Computed properties of HfPd9Ga2 (P4/mmm)

This crystal was derived from HfPd9Sn2 (P4/mmm) by replacing Sn by Ga.

How was it computed?
Structure relaxed by r2SCAN in our DFT code. Relaxed separately: the hybrid HSE06 (our DFT code), PBEsol (our DFT code) and the machine-learned potential PET-MAD-S 1.6.

Computing times, on virtual CPUs of a shared AMD EPYC server
Method | k-points | One run
r2SCAN (our DFT code) | 8×8×3 | 67 s on 1 CPU
PBEsol (our DFT code) | 8×8×3 | 36 s on 1 CPU
SCAN (VASP) | 8×8×3 | not given
HSE06 (our DFT code) | 8×8×3 | 47 s on 8 CPUs
HISS (our DFT code) | 8×8×3 | 51 s on 8 CPUs
PET-MAD-S 1.6 | n/a | under 1 s on 1 CPU
One run is the wall time to compute the 12-atom cell from scratch, at fixed geometry with those k-points, plus any analysis of its bands, orbitals and charges, which differs between methods.

A machine-learned potential finds that this structure, once disturbed, distorts and gains at least 6 meV per atom. HSE06 tends to make a metal's bands too wide and its moments too large, so a GGA is often nearer to measurement. The density of states is a broadened average over interpolated bands, and can be 20% or more from the value at the Fermi level itself.

Where are the atoms?
The crystal is tetragonal (P4/mmm). Its primitive cell in fractional coordinates:
a, b, c = 3.944, 3.944, 11.616 Å; α, β, γ = 90°, 90°, 90°
Pd 0.5 0.5 0
Pd 0 0.5 0.5
Pd 0.5 0 0.5
Pd 0.5 0.5 0.3349
Pd 0.5 0.5 0.6651
Pd 0 0.5 0.1707
Pd 0 0.5 0.8293
Pd 0.5 0 0.1707
Pd 0.5 0 0.8293
Ga 0 0 0.3412
Ga 0 0 0.6588
Hf 0 0 0

What is known of its stability?
At 0 K, PBEsol finds no imaginary vibration at the zone centre, though PET-MAD-S 1.6 finds it unstable, with imaginary vibration in a supercell of 48 atoms (down to 45i cm⁻¹).

What does the calculation predict?
Property | r2SCAN | HSE06 | PBEsol | PET-MAD-S 1.6
Formation energy (eV/atom) | −0.625 | −0.780 | −0.636 | −0.633
Volume per atom (Å³) | 15.06 | 15.11 | 14.76 | 15.08
Bulk modulus (GPa) | 179 | 170 | 191 | 153
Density of states within 0.4 eV of E_F (states/eV per atom) | 0.57 | 0.44 | 0.60 | n/a
Shear modulus (GPa) | 58 | n/a | 67 | 61
Debye temperature from elasticity (K) | 303 | n/a | 322 | 307
Highest phonon at Γ (cm⁻¹) | n/a | 212 | 223 | 212

It has no band gap in r2SCAN, and the states at the Fermi level are mainly Pd d. It has none in HSE06 or HISS either.